Relaxed structures: LaAu

In LaAu, every Au atom was replaced by Pd or Pt. Each began in the structure of LaAu, and the atoms and the lattice relaxed within its symmetry.

LaAu (Cmcm), relaxed in PBE (SIESTA):
{"group": "Cmcm", "cell": {"a": 3.976, "b": 11.578, "c": 4.856}, "sites": [["Au", "4c", 0, 0.4135, 0.75], ["La", "4c", 0, 0.1364, 0.75]]}

LaPd (Cmcm), relaxed in PBE (SIESTA):
{"group": "Cmcm", "cell": {"a": 3.986, "b": 11.198, "c": 4.654}, "sites": [["La", "4c", 0, 0.1354, 0.75], ["Pd", "4c", 0, 0.4131, 0.75]]}

LaPt (Cmcm), relaxed in PBE (SIESTA):
{"group": "Cmcm", "cell": {"a": 3.986, "b": 11.214, "c": 4.594}, "sites": [["La", "4c", 0, 0.1359, 0.75], ["Pt", "4c", 0, 0.4092, 0.75]]}

LaPd (Cmcm), held on the lattice of LaAu, relaxed in r2SCAN (VASP):
{"group": "Cmcm", "cell": {"a": 3.985, "b": 11.53, "c": 4.818}, "sites": [["La", "4c", 0, 0.1314, 0.75], ["Pd", "4c", 0, 0.4146, 0.75]]}

LaPd (Cmcm), held on the lattice of LaAu, relaxed in PBE (SIESTA):
{"group": "Cmcm", "cell": {"a": 3.977, "b": 11.574, "c": 4.856}, "sites": [["La", "4c", 0, 0.1326, 0.75], ["Pd", "4c", 0, 0.414, 0.75]]}
